Relaxed structures: V2IrC

The outermost plane of Ir on both faces of a (11-20) film of V2IrC was replaced by Co, Cu or Ru. The film has 20 atoms in its cell. They relaxed, at the in-plane lattice that an earlier step gave it.

A (11-20) film of V2IrC, about 7 Å thick (on the ordered crystal's own axes), relaxed in PBEsol:
20
Lattice="6.6988 0 0 -1.1884 4.7404 0 0 0 18.6431" pbc="T T F"
C 0.1 4.216 6.405
V 2.19 1.196 6.608
V 5.92 2.481 6.635
Ir 4.473 0.308 6.713
C 0.712 1.863 7.781
V 0.009 0.033 7.851
V 1.387 3.708 7.857
Ir 3.878 2.677 7.984
Ir 4.472 0.251 9.322
V 1.947 1.306 9.322
V -0.524 2.351 9.322
C 0.083 4.215 9.322
Ir 3.878 2.677 10.659
V 0.009 0.033 10.792
V 1.387 3.708 10.786
C 0.712 1.863 10.862
Ir 4.473 0.308 11.93
V 2.19 1.196 12.035
V 5.92 2.481 12.008
C 0.1 4.216 12.239

A (11-20) film of V2IrC, about 7 Å thick (on the ordered crystal's own axes), relaxed in r2SCAN:
20
Lattice="6.6988 0 0 -1.1884 4.7404 0 0 0 18.6431" pbc="T T F"
C 0.089 4.216 6.374
V 2.202 1.181 6.59
V 5.909 2.486 6.61
Ir 4.489 0.299 6.684
V 0 0.04 7.834
C 0.708 1.869 7.76
V 1.387 3.722 7.84
Ir 3.884 2.672 7.972
Ir 4.474 0.236 9.322
V 1.949 1.31 9.322
V -0.523 2.356 9.322
C 0.079 4.222 9.322
Ir 3.884 2.672 10.671
V 0 0.04 10.809
V 1.387 3.722 10.803
C 0.708 1.869 10.883
Ir 4.489 0.299 11.959
V 5.909 2.486 12.033
V 2.202 1.181 12.053
C 0.089 4.216 12.269

A (11-20) film of V2IrC, about 7 Å thick (on the ordered crystal's own axes), with Co for the outermost Ir, spin-polarized, relaxed in PBEsol:
20
Lattice="6.6988 0 0 -1.1884 4.7404 0 0 0 18.8337" pbc="T T F"
C 0.096 4.195 6.513
V 2.246 1.164 6.739
V 5.911 2.458 6.76
Co 4.432 0.361 6.994
V 0.012 0.017 7.949
C 0.722 1.842 7.874
V 1.388 3.702 7.951
Ir 3.87 2.719 8.072
Ir 4.454 0.314 9.417
V 1.953 1.302 9.417
V -0.524 2.347 9.417
C 0.081 4.211 9.417
Ir 3.87 2.719 10.762
V 0.012 0.017 10.885
V 1.388 3.702 10.883
C 0.722 1.842 10.96
Co 4.432 0.361 11.84
V 2.246 1.164 12.094
V 5.911 2.458 12.074
C 0.096 4.195 12.32

A (11-20) film of V2IrC, about 7 Å thick (on the ordered crystal's own axes), with Co for the outermost Ir, spin-polarized, relaxed in r2SCAN (doubtful):
20
Lattice="6.6988 0 0 -1.1884 4.7404 0 0 0 18.8337" pbc="T T F"
C 0.135 4.218 6.487
V 2.155 1.224 6.683
V 5.941 2.482 6.668
Co 4.447 0.379 6.949
C 0.693 1.835 7.878
V -1.154 4.727 7.946
Ir 3.865 2.683 8.033
V 1.4 3.685 7.954
Ir 4.463 0.278 9.417
V 1.961 1.303 9.417
V -0.54 2.327 9.417
C 0.091 4.197 9.417
Ir 3.865 2.683 10.801
V 1.4 3.685 10.879
V -1.154 4.727 10.887
C 0.693 1.835 10.956
Co 4.447 0.379 11.884
V 2.155 1.224 12.151
V 5.941 2.482 12.166
C 0.135 4.218 12.347

A (11-20) film of V2IrC, about 7 Å thick (on the ordered crystal's own axes), with Cu for the outermost Ir, relaxed in PBEsol:
20
Lattice="6.6988 0 0 -1.1884 4.7404 0 0 0 18.8337" pbc="T T F"
C 0.133 4.236 6.508
V 2.132 1.246 6.742
V 5.933 2.545 6.735
Cu 4.48 0.275 6.893
C 0.682 1.855 7.886
V 0.035 0.006 7.971
Ir 3.884 2.631 8.045
V 1.382 3.694 7.961
Ir 4.484 0.257 9.417
V 1.945 1.312 9.417
V -0.531 2.333 9.417
C 0.096 4.21 9.417
Ir 3.884 2.631 10.789
V 0.035 0.006 10.863
C 0.682 1.855 10.948
V 1.382 3.694 10.873
Cu 4.48 0.275 11.941
V 2.132 1.246 12.092
V 5.933 2.545 12.098
C 0.133 4.236 12.326

A (11-20) film of V2IrC, about 7 Å thick (on the ordered crystal's own axes), with Cu for the outermost Ir, relaxed in r2SCAN:
20
Lattice="6.6988 0 0 -1.1884 4.7404 0 0 0 18.8337" pbc="T T F"
C 0.13 4.234 6.468
V 2.142 1.228 6.724
V 5.916 2.559 6.717
Cu 4.493 0.265 6.869
C 0.679 1.859 7.861
V 1.385 3.707 7.941
V 0.033 0.007 7.951
Ir 3.885 2.63 8.035
Ir 4.482 0.253 9.417
V 1.946 1.311 9.417
V -0.529 2.332 9.417
C 0.089 4.214 9.417
Ir 3.885 2.63 10.799
V 0.033 0.007 10.882
V 1.385 3.707 10.892
C 0.679 1.859 10.973
Cu 4.493 0.265 11.964
V 2.142 1.228 12.109
V 5.916 2.559 12.117
C 0.13 4.234 12.366

A (11-20) film of V2IrC, about 7 Å thick (on the ordered crystal's own axes), with Ru for the outermost Ir, relaxed in PBEsol:
20
Lattice="6.6988 0 0 -1.1884 4.7404 0 0 0 18.8337" pbc="T T F"
C 0.086 4.211 6.503
V 2.246 1.183 6.741
Ru 4.456 0.295 6.782
V 5.917 2.476 6.752
C 0.717 1.864 7.877
V 6.687 0.038 7.951
V 1.391 3.724 7.954
Ir 3.872 2.671 8.089
Ir 4.478 0.284 9.417
V 1.943 1.304 9.417
V -0.528 2.355 9.417
C 0.076 4.22 9.417
Ir 3.872 2.671 10.745
V 6.687 0.038 10.883
V 1.391 3.724 10.88
C 0.717 1.864 10.956
Ru 4.456 0.295 12.052
V 2.246 1.183 12.093
V 5.917 2.476 12.082
C 0.086 4.211 12.331

A (11-20) film of V2IrC, about 7 Å thick (on the ordered crystal's own axes), with Ru for the outermost Ir, relaxed in r2SCAN:
20
Lattice="6.6988 0 0 -1.1884 4.7404 0 0 0 18.8337" pbc="T T F"
C 0.072 4.211 6.473
Ru 4.479 0.29 6.744
V 2.257 1.17 6.727
V 5.906 2.477 6.731
V 6.677 0.044 7.936
C 0.713 1.868 7.861
V 1.392 3.736 7.936
Ir 3.873 2.667 8.081
Ir 4.481 0.272 9.417
V 1.943 1.306 9.417
V -0.525 2.36 9.417
C 0.073 4.226 9.417
Ir 3.873 2.667 10.753
V 6.677 0.044 10.898
V 1.392 3.736 10.898
C 0.713 1.868 10.973
Ru 4.479 0.29 12.09
V 2.257 1.17 12.106
V 5.906 2.477 12.103
C 0.072 4.211 12.361
